Relaxed structures: ScCoPdAl

Films of ScCoPdAl with (110) faces were cut to different thicknesses. Each has the bulk's composition, and bare surfaces. The in-plane lattice was held at the bulk's, and all atoms relaxed.

The (110) surface of ScCoPdAl (F-43m), 4.3 Å film, spin-polarized, relaxed in PBEsol (VASP):
8
Lattice="6.1207 0 0 0 4.328 0 0 0 15.164" pbc="T T F"
Sc 3.084 2.164 6.316
Pd 1.323 0 6.574
Al 6.064 2.164 6.644
Co 4.83 0 6.845
Co 1.77 2.164 8.319
Al 3.004 0 8.52
Pd 4.383 2.164 8.59
Sc 0.024 0 8.848

The (110) surface of ScCoPdAl (F-43m), 6.5 Å film, spin-polarized, relaxed in PBEsol (VASP):
12
Lattice="6.1207 0 0 0 4.328 0 0 0 17.328" pbc="T T F"
Sc 3.117 2.164 6.344
Al 6.09 2.164 6.538
Pd 1.455 0 6.589
Co 4.683 0 6.7
Al 3.037 0 8.664
Sc 6.09 0 8.664
Co 1.613 2.164 8.664
Pd 4.475 2.164 8.664
Co 4.683 0 10.628
Pd 1.455 0 10.739
Al 6.09 2.164 10.79
Sc 3.117 2.164 10.984

The (110) surface of ScCoPdAl (F-43m), 8.7 Å film, spin-polarized, relaxed in PBEsol (VASP):
16
Lattice="6.1207 0 0 0 4.328 0 0 0 19.4919" pbc="T T F"
Sc 3.115 2.164 6.37
Al 6.095 2.164 6.52
Pd 1.402 0 6.578
Co 4.733 0 6.723
Al 3.031 0 8.577
Co 1.583 2.164 8.558
Sc 6.096 0 8.722
Pd 4.55 2.164 8.657
Pd 1.489 0 10.835
Sc 3.036 2.164 10.77
Co 4.643 0 10.934
Al 6.091 2.164 10.915
Co 1.672 2.164 12.769
Pd 4.462 2.164 12.914
Al 3.034 0 12.972
Sc 0.054 0 13.121
